TaPt2 (Pnma)

The starting structure is a calculated one from the Alexandria database (agm003212250).

Our DFT code relaxed the cell in r2SCAN, with our DFT code's soft PAW datasets, plane waves to 500 eV, Gaussian smearing of 0.1 eV. That geometry also served for the hybrid HSE06 (our DFT code). A copy was also relaxed with PBEsol (our DFT code) and the machine-learned potential SevenNet-0.

Computing times, on virtual CPUs of a shared AMD EPYC server
Method | k-points | One run
r2SCAN (our DFT code) | 6×7×4 | 1.8 min on 1 CPU
r2SCAN (VASP) | 6×7×4 | not given
PBEsol (our DFT code) | 6×7×4 | 60 s on 1 CPU
mBEEF (VASP) | 6×7×4 | not given
r2SCAN+D3(BJ) (our DFT code) | 6×7×4 | 71 s on 1 CPU
HSE06 (our DFT code) | 6×7×4 | 87 s on 8 CPUs
HISS (our DFT code) | 6×7×4 | 97 s on 8 CPUs
SevenNet-0 | n/a | under 1 s on 1 CPU
One run is the wall time to compute the 12-atom cell from scratch, at fixed geometry with those k-points, plus any analysis of its bands, orbitals and charges, which differs between methods.

HSE06 tends to make a metal's bands too wide and its moments too large, so a GGA is often nearer to measurement. The density of states is a broadened average over interpolated bands, and can be 20% or more from the value at the Fermi level itself.

The crystal is orthorhombic, Pnma (No. 62), with a = 4.947 Å, b = 4.515 Å, c = 8.537 Å. Its sites are Ta 4c (0.171, 1/4, 0.852); Pt 4c (0.155, 1/4, 0.174), 4c (0.167, 1/4, 0.516).

At 0 K, PBEsol finds no imaginary vibration at the zone centre.

Property | r2SCAN | HSE06 | PBEsol | SevenNet-0
Formation energy (eV/atom) | −0.768 | n/a | −0.741 | −0.736
Volume per atom (Å³) | 15.89 | n/a | 15.64 | 16.27
Bulk modulus (GPa) | n/a | n/a | 279 | 231
Density of states within 0.4 eV of E_F (states/eV per atom) | 0.52 | 0.41 | 0.55 | n/a
Shear modulus (GPa) | n/a | n/a | 104 | 31
Debye temperature from elasticity (K) | n/a | n/a | 302 | 168
Highest phonon at Γ (cm⁻¹) | n/a | n/a | 188 | 149

It has no band gap in r2SCAN, and the states at the Fermi level are mainly Ta d and Pt d. It has none in HSE06 or HISS either.